Relaxed structures: TaNb3P4

One point defect at a time was put into TaNb3P4: Nb vacancy (site 2 of 3); Ta vacancy. The perfect cell has 32 atoms. Its lattice was held, and the atoms relaxed.

A neutral Nb vacancy (site 2 of 3) in TaNb3P4 (Pm), 32-atom cell, relaxed in PBE:
31
Lattice="0 5.9183 5.7611 -6.6745 -0.6441 6.3516 6.6745 -0.6441 6.3516" pbc="T T T"
Nb 1.933 0.234 2.727
P -0.185 1.514 2.911
P -1.669 0.216 4.156
P 1.637 1.164 5.139
P 0.022 3.581 5.467
Nb 3.281 1.766 6.926
Nb -3.299 1.584 6.992
Nb -0.039 1.584 6.992
P -1.669 3.559 7.346
P 1.675 3.8 7.527
Nb 1.404 -0.41 9.079
Nb -1.669 -0.443 9.307
P 3.523 0.87 9.262
Nb -3.214 4.037 9.341
Nb -0.123 4.037 9.341
P -3.233 1.513 9.43
P -0.105 1.513 9.43
Nb 3.352 3.514 9.478
P 1.7 0.52 11.491
P -1.669 0.524 11.65
P -3.3 3.193 11.685
P -0.037 3.193 11.685
Ta 5.006 4.764 11.738
P 3.315 2.937 11.818
Ta -5.111 4.872 11.853
Ta 1.774 4.872 11.853
Ta -1.669 5.052 12.102
Nb 0.056 1.122 13.278
P -1.669 3.124 13.935
P 1.662 3.156 13.879
Nb -0.015 2.87 15.83

A neutral Ta vacancy in TaNb3P4 (Pm), 32-atom cell, relaxed in PBE:
31
Lattice="0 5.9183 5.7611 -6.6745 -0.6441 6.3516 6.6745 -0.6441 6.3516" pbc="T T T"
Nb -1.669 0.195 2.631
Nb 1.713 0.202 2.761
P -0.019 1.933 3.012
P 1.629 1.1 5.16
P -1.669 0.57 5.312
P -0.092 3.551 5.338
Nb -3.292 1.613 6.902
Nb -0.045 1.613 6.902
Nb 3.322 1.727 6.893
P -1.669 3.66 7.458
P 1.621 3.722 7.478
Nb 1.625 -0.442 9.112
Nb -1.669 -0.53 9.247
P -3.302 1.327 9.365
P -0.036 1.327 9.365
P 3.356 1.289 9.364
Nb -3.282 3.824 9.416
Nb -0.055 3.824 9.416
Nb 3.296 3.758 9.375
P -1.669 0.538 11.53
P 1.708 0.456 11.511
P 3.43 2.907 11.69
P -3.344 3.101 11.701
P 0.007 3.101 11.701
Ta -5.219 4.802 11.827
Ta 1.882 4.802 11.827
Ta 5.006 4.833 11.76
Nb 0.015 1.083 13.245
P -1.669 3.093 13.806
P 1.716 3.078 13.83
Nb 0.041 3.114 15.727
